Relaxed structures: PdAu

In PdAu, one Au atom in 16 was replaced by Cu, Ag or Hg. All runs used one cell of 32 atoms, in which the atoms and the lattice relaxed.

PdAu (R-3m), relaxed in r2SCAN (VASP):
{"group": "R-3m", "cell": {"a": 2.853, "c": 13.818}, "sites": [["Au", "3a", 0, 0, 0], ["Pd", "3b", 0, 0, 0.5]]}

Cu substituting for Au in PdAu (R-3m), 1 in 16, relaxed in r2SCAN (VASP):
{"group": "R-3m", "cell": {"a": 11.365, "c": 13.786}, "sites": [["Au", "9e", 0, 0.5, 0], ["Au", "18f", 0, 0.2455, 0], ["Au", "18h", 0.0837, 0.1675, 0.6667], ["Cu", "3a", 0, 0, 0], ["Pd", "3b", 0, 0, 0.5], ["Pd", "9d", 0, 0.5, 0.5], ["Pd", "18g", 0, 0.2511, 0.5], ["Pd", "18h", 0.0818, 0.1637, 0.1649]]}

Cu substituting for Au in PdAu (R-3m), 1 in 16, relaxed in PBEsol (VASP):
{"group": "R-3m", "cell": {"a": 11.239, "c": 13.659}, "sites": [["Au", "9e", 0, 0.5, 0], ["Au", "18f", 0, 0.2459, 0], ["Au", "18h", 0.0837, 0.1674, 0.6668], ["Cu", "3a", 0, 0, 0], ["Pd", "3b", 0, 0, 0.5], ["Pd", "9d", 0, 0.5, 0.5], ["Pd", "18g", 0, 0.251, 0.5], ["Pd", "18h", 0.082, 0.1639, 0.165]]}

Ag substituting for Au in PdAu (R-3m), 1 in 16, relaxed in r2SCAN (VASP):
{"group": "R-3m", "cell": {"a": 11.407, "c": 13.817}, "sites": [["Ag", "3a", 0, 0, 0], ["Au", "9e", 0, 0.5, 0], ["Au", "18f", 0, 0.2491, 0], ["Au", "18h", 0.0834, 0.1669, 0.6666], ["Pd", "3b", 0, 0, 0.5], ["Pd", "9d", 0, 0.5, 0.5], ["Pd", "18g", 0, 0.2502, 0.5], ["Pd", "18h", 0.0833, 0.1666, 0.1669]]}

Hg substituting for Au in PdAu (R-3m), 1 in 16, relaxed in r2SCAN (VASP):
{"group": "R-3m", "cell": {"a": 11.471, "c": 13.746}, "sites": [["Au", "9e", 0, 0.5, 0], ["Au", "18f", 0, 0.2523, 0], ["Au", "18h", 0.083, 0.166, 0.667], ["Hg", "3a", 0, 0, 0], ["Pd", "3b", 0, 0, 0.5], ["Pd", "9d", 0, 0.5, 0.5], ["Pd", "18g", 0, 0.2492, 0.5], ["Pd", "18h", 0.0839, 0.1679, 0.1663]]}

Hg substituting for Au in PdAu (R-3m), 1 in 16, relaxed in PBEsol (VASP):
{"group": "R-3m", "cell": {"a": 11.329, "c": 13.641}, "sites": [["Au", "9e", 0, 0.5, 0], ["Au", "18f", 0, 0.252, 0], ["Au", "18h", 0.0831, 0.1662, 0.6669], ["Hg", "3a", 0, 0, 0], ["Pd", "3b", 0, 0, 0.5], ["Pd", "9d", 0, 0.5, 0.5], ["Pd", "18g", 0, 0.2493, 0.5], ["Pd", "18h", 0.0839, 0.1679, 0.1666]]}
